Relaxed structures: LuPd3

In LuPd3, one Pd atom in 24 was replaced by Li, Ni or Pt. All runs used one cell of 32 atoms, in which the atoms and the lattice relaxed.

Li substituting for Pd in LuPd3 (Pm-3m), 1 in 24, relaxed in PBEsol:
{"group": "P4/mmm", "cell": {"a": 8.058, "c": 7.983}, "sites": [["Li", "1c", 0.5, 0.5, 0], ["Lu", "4j", 0.2451, 0.2451, 0], ["Lu", "4k", 0.2514, 0.2514, 0.5], ["Pd", "1a", 0, 0, 0], ["Pd", "1b", 0, 0, 0.5], ["Pd", "1d", 0.5, 0.5, 0.5], ["Pd", "2e", 0, 0.5, 0.5], ["Pd", "2f", 0, 0.5, 0], ["Pd", "8s", 0, 0.2508, 0.2515], ["Pd", "8t", 0.2521, 0.5, 0.2449]]}

Ni substituting for Pd in LuPd3 (Pm-3m), 1 in 24, spin-polarized, relaxed in PBEsol:
{"group": "P4/mmm", "cell": {"a": 8.027, "c": 7.996}, "sites": [["Lu", "4j", 0.2505, 0.2505, 0], ["Lu", "4k", 0.2506, 0.2506, 0.5], ["Ni", "1c", 0.5, 0.5, 0], ["Pd", "1a", 0, 0, 0], ["Pd", "1b", 0, 0, 0.5], ["Pd", "1d", 0.5, 0.5, 0.5], ["Pd", "2e", 0, 0.5, 0.5], ["Pd", "2f", 0, 0.5, 0], ["Pd", "8s", 0, 0.2506, 0.2503], ["Pd", "8t", 0.253, 0.5, 0.2457]]}

Pt substituting for Pd in LuPd3 (Pm-3m), 1 in 24, relaxed in PBEsol:
{"group": "P4/mmm", "cell": {"a": 8.039, "c": 8.03}, "sites": [["Lu", "4j", 0.25, 0.25, 0], ["Lu", "4k", 0.2499, 0.2499, 0.5], ["Pd", "1a", 0, 0, 0], ["Pd", "1b", 0, 0, 0.5], ["Pd", "1d", 0.5, 0.5, 0.5], ["Pd", "2e", 0, 0.5, 0.5], ["Pd", "2f", 0, 0.5, 0], ["Pd", "8s", 0, 0.2499, 0.2501], ["Pd", "8t", 0.2499, 0.5, 0.25], ["Pt", "1c", 0.5, 0.5, 0]]}
